Relaxed structures: PtNi6

Films of PtNi6 with (100) faces were cut to different thicknesses. Each has the bulk's composition, and bare surfaces. Indices refer to the conventional cell of the ordered crystal (C2/m). On the cubic axes of the simpler crystal in which Ni and Pt aren't told apart, (100) is of the type {211}. The in-plane lattice was held at the bulk's, and all atoms relaxed.

The (100) surface of PtNi6 (C2/m), 5.0 Å film, spin-polarized, relaxed in PBEsol (VASP):
7
Lattice="2.5543 0 0 0 6.1121 0 0 0 17.4163" pbc="T T F"
Ni 1.277 3.996 6.591
Ni 0 2.066 7.335
Ni 1.277 0.15 7.929
Pt 0 4.176 8.708
Ni 1.277 2.09 9.487
Ni 0 0.174 10.081
Ni 1.277 4.357 10.825

The (100) surface of PtNi6 (C2/m), 10.0 Å film, spin-polarized, relaxed in PBEsol (VASP):
14
Lattice="2.5543 0 0 0 6.1121 0 0 0 22.4208" pbc="T T F"
Ni 1.277 4.008 6.593
Ni 0 2.068 7.302
Ni 1.277 0.144 7.95
Pt 0 4.194 8.714
Ni 1.277 2.079 9.432
Ni 0 0.145 10.163
Ni 1.277 4.224 10.921
Ni 0 2.193 11.5
Ni 1.277 0.16 12.258
Ni 0 4.338 12.988
Pt 1.277 2.223 13.707
Ni 0 0.161 14.471
Ni 1.277 4.349 15.119
Ni 0 2.409 15.827

The (100) surface of PtNi6 (C2/m), 15.0 Å film, spin-polarized, relaxed in PBEsol (VASP):
21
Lattice="2.5543 0 0 0 6.1121 0 0 0 27.4254" pbc="T T F"
Ni 1.277 4.015 6.591
Ni 0 2.075 7.304
Ni 1.277 0.15 7.943
Pt 0 4.2 8.711
Ni 1.277 2.084 9.436
Ni 0 0.15 10.155
Ni 1.277 4.227 10.917
Ni 0 2.196 11.502
Ni 1.277 0.16 12.246
Ni 0 4.327 12.994
Pt 1.277 2.241 13.713
Ni 0 0.154 14.431
Ni 1.277 4.321 15.179
Ni 0 2.285 15.923
Ni 1.277 0.255 16.509
Ni 0 4.331 17.271
Ni 1.277 2.397 17.99
Pt 0 0.282 18.715
Ni 1.277 4.331 19.483
Ni 0 2.406 20.121
Ni 1.277 0.467 20.835
